Relaxed structures: ThSe

Films of ThSe with (110) faces were cut to different thicknesses. Each has the bulk's composition, and bare surfaces. The in-plane lattice was held at the bulk's, and all atoms relaxed.

ThSe (Pm-3m), relaxed in r2SCAN:
{"group": "Pm-3m", "cell": {"a": 3.664}, "sites": [["Se", "1b", 0.5, 0.5, 0.5], ["Th", "1a", 0, 0, 0]]}

ThSe (Pm-3m), relaxed in PBEsol:
{"group": "Pm-3m", "cell": {"a": 3.605}, "sites": [["Se", "1b", 0.5, 0.5, 0.5], ["Th", "1a", 0, 0, 0]]}

ThSe (Pm-3m), relaxed in r2SCAN+SOC:
{"group": "Pm-3m", "cell": {"a": 3.664}, "sites": [["Se", "1b", 0.5, 0.5, 0.5], ["Th", "1a", 0, 0, 0]]}

The (110) surface of ThSe (Pm-3m), 5.1 Å film, relaxed in r2SCAN:
4
Lattice="3.6643 0 0 0 5.182 0 0 0 15.5517" pbc="T T F"
Se 1.832 0 6.528
Th 0 2.591 6.588
Th 0 0 8.964
Se 1.832 2.591 9.024

The (110) surface of ThSe (Pm-3m), 5.1 Å film, relaxed in PBEsol:
4
Lattice="3.6054 0 0 0 5.0988 0 0 0 15.5517" pbc="T T F"
Se 1.803 0 6.562
Th 0 2.549 6.578
Th 0 0 8.974
Se 1.803 2.549 8.99

The (110) surface of ThSe (Pm-3m), 5.1 Å film, relaxed in r2SCAN+SOC:
4
Lattice="3.6643 0 0 0 5.1821 0 0 0 15.5517" pbc="T T F"
Se 1.832 0 6.529
Th 0 2.591 6.585
Th 0 0 8.966
Se 1.832 2.591 9.022

The (110) surface of ThSe (Pm-3m), 10.2 Å film, relaxed in r2SCAN:
8
Lattice="3.6643 0 0 0 5.182 0 0 0 20.655" pbc="T T F"
Se 1.832 0 6.456
Th 0 2.591 6.542
Th 0 0 8.994
Se 1.832 2.591 9.009
Se 1.832 0 11.646
Th 0 2.591 11.661
Th 0 0 14.112
Se 1.832 2.591 14.199

The (110) surface of ThSe (Pm-3m), 10.2 Å film, relaxed in PBEsol:
8
Lattice="3.6054 0 0 0 5.0988 0 0 0 20.655" pbc="T T F"
Se 1.803 0 6.53
Th 0 2.549 6.571
Th 0 0 9.029
Se 1.803 2.549 9.034
Se 1.803 0 11.621
Th 0 2.549 11.626
Th 0 0 14.084
Se 1.803 2.549 14.125

The (110) surface of ThSe (Pm-3m), 10.2 Å film, relaxed in r2SCAN+SOC:
8
Lattice="3.6643 0 0 0 5.1821 0 0 0 20.655" pbc="T T F"
Se 1.832 0 6.464
Th 0 2.591 6.531
Th 0 0 8.996
Se 1.832 2.591 9.005
Se 1.832 0 11.65
Th 0 2.591 11.659
Th 0 0 14.123
Se 1.832 2.591 14.191

The (110) surface of ThSe (Pm-3m), 15.3 Å film, relaxed in r2SCAN:
12
Lattice="3.6643 0 0 0 5.182 0 0 0 25.7583" pbc="T T F"
Se 1.832 0 6.414
Th 0 2.591 6.507
Th 0 0 8.963
Se 1.832 2.591 8.981
Se 1.832 0 11.592
Th 0 2.591 11.589
Th 0 0 14.169
Se 1.832 2.591 14.166
Se 1.832 0 16.778
Th 0 2.591 16.795
Th 0 0 19.252
Se 1.832 2.591 19.344

The (110) surface of ThSe (Pm-3m), 15.3 Å film, relaxed in PBEsol:
12
Lattice="3.6054 0 0 0 5.0988 0 0 0 25.7583" pbc="T T F"
Se 1.803 0 6.524
Th 0 2.549 6.585
Th 0 0 9.032
Se 1.803 2.549 9.051
Se 1.803 0 11.608
Th 0 2.549 11.599
Se 1.803 2.549 14.15
Th 0 0 14.16
Se 1.803 0 16.708
Th 0 2.549 16.726
Th 0 0 19.173
Se 1.803 2.549 19.235

The (110) surface of ThSe (Pm-3m), 15.3 Å film, relaxed in r2SCAN+SOC:
12
Lattice="3.6643 0 0 0 5.1821 0 0 0 25.7583" pbc="T T F"
Se 1.832 0 6.417
Th 0 2.591 6.499
Th 0 0 8.964
Se 1.832 2.591 8.978
Se 1.832 0 11.592
Th 0 2.591 11.589
Th 0 0 14.17
Se 1.832 2.591 14.166
Se 1.832 0 16.78
Th 0 2.591 16.794
Th 0 0 19.259
Se 1.832 2.591 19.341

The (110) surface of ThSe (Pm-3m), 20.4 Å film, relaxed in r2SCAN:
16
Lattice="3.6643 0 0 0 5.182 0 0 0 30.8616" pbc="T T F"
Se 1.832 0 6.37
Th 0 2.591 6.465
Th 0 0 8.922
Se 1.832 2.591 8.942
Th 0 2.591 11.545
Se 1.832 0 11.551
Th 0 0 14.138
Se 1.832 2.591 14.131
Se 1.832 0 16.731
Th 0 2.591 16.724
Th 0 0 19.317
Se 1.832 2.591 19.311
Se 1.832 0 21.92
Th 0 2.591 21.94
Th 0 0 24.397
Se 1.832 2.591 24.492

The (110) surface of ThSe (Pm-3m), 20.4 Å film, relaxed in PBEsol:
16
Lattice="3.6054 0 0 0 5.0988 0 0 0 30.8616" pbc="T T F"
Se 1.803 0 6.521
Th 0 2.549 6.586
Th 0 0 9.031
Se 1.803 2.549 9.051
Se 1.803 0 11.61
Th 0 2.549 11.6
Th 0 0 14.163
Se 1.803 2.549 14.153
Se 1.803 0 16.709
Th 0 2.549 16.699
Th 0 0 19.262
Se 1.803 2.549 19.251
Se 1.803 0 21.811
Th 0 2.549 21.831
Th 0 0 24.275
Se 1.803 2.549 24.34

The (110) surface of ThSe (Pm-3m), 20.4 Å film, relaxed in r2SCAN+SOC:
16
Lattice="3.6643 0 0 0 5.1821 0 0 0 30.8616" pbc="T T F"
Se 1.832 0 6.375
Th 0 2.591 6.458
Th 0 0 8.923
Se 1.832 2.591 8.939
Th 0 2.591 11.546
Se 1.832 0 11.551
Th 0 0 14.138
Se 1.832 2.591 14.131
Se 1.832 0 16.731
Th 0 2.591 16.723
Th 0 0 19.315
Se 1.832 2.591 19.311
Se 1.832 0 21.922
Th 0 2.591 21.939
Th 0 0 24.404
Se 1.832 2.591 24.486
